Crystal record: Sn2HfRuO6 (I4/m)

Sn2HfRuO6 was modelled from Sr2HfRuO6 (I4/m; itself made from SrRuO3 by substitution) by replacing Sr by Sn.

Method
We optimised the atoms and lattice with plane-wave PBEsol in VASP, keeping the symmetry. For comparison we relaxed it with the machine-learned potential MACE-MPA-0.

Computing times, on virtual CPUs of a shared server
Method | k-points | One run
PBEsol (VASP) | 8×8×8 | 2.5 min on 6 CPUs
MACE-MPA-0 | n/a | under 1 s on 1 CPU
One run is the wall time to compute the 10-atom cell from scratch, at fixed geometry with those k-points, plus any analysis of its bands, orbitals and charges, which differs between methods.

A machine-learned potential finds that this structure, once disturbed, distorts and gains at least 32 meV per atom. The density of states is a broadened average over interpolated bands, and can be 20% or more from the value at the Fermi level itself. PBEsol often misses the gap of magnetic compounds like this one. Bulk Sn2HfRuO6 was computed with parallel spins. At its relaxed geometry under PBEsol, one antiparallel start ends about 25 meV per magnetic atom higher, and no other order was tried.

Structure
The crystal is tetragonal (I4/m). Its primitive cell in JSON:
{"lattice_angstrom": [[-2.7924, 2.7924, 4.0327], [2.7924, -2.7924, 4.0327], [2.7924, 2.7924, -4.0327]], "species": ["O", "O", "O", "O", "O", "O", "Sn", "Sn", "Ru", "Hf"], "fractional": [[0.3088, 0.7973, 0.1061], [0.7973, 0.6912, 0.4885], [0.2027, 0.3088, 0.5115], [0.6912, 0.2027, 0.8939], [0.2548, 0.2548, 0.0], [0.7452, 0.7452, 0.0], [0.75, 0.25, 0.5], [0.25, 0.75, 0.5], [0.5, 0.5, 0.0], [0.0, 0.0, 0.0]]}

Stability
At 0 K, MACE-MPA-0 finds it unstable, with imaginary vibration at the zone centre (down to 79i cm⁻¹).

Properties
Property | Method and value
Formation energy (eV/atom) | PBEsol gives −1.782, MACE-MPA-0 gives −1.852
Spin moment per atom (μB) | PBEsol gives 0.20
Volume per atom (Å³) | PBEsol gives 12.58, MACE-MPA-0 gives 13.24
Density of states at E_F (states/eV per atom) | PBEsol gives 0.36

It has no band gap in PBEsol, and the states at the Fermi level are mainly Ru d and O p.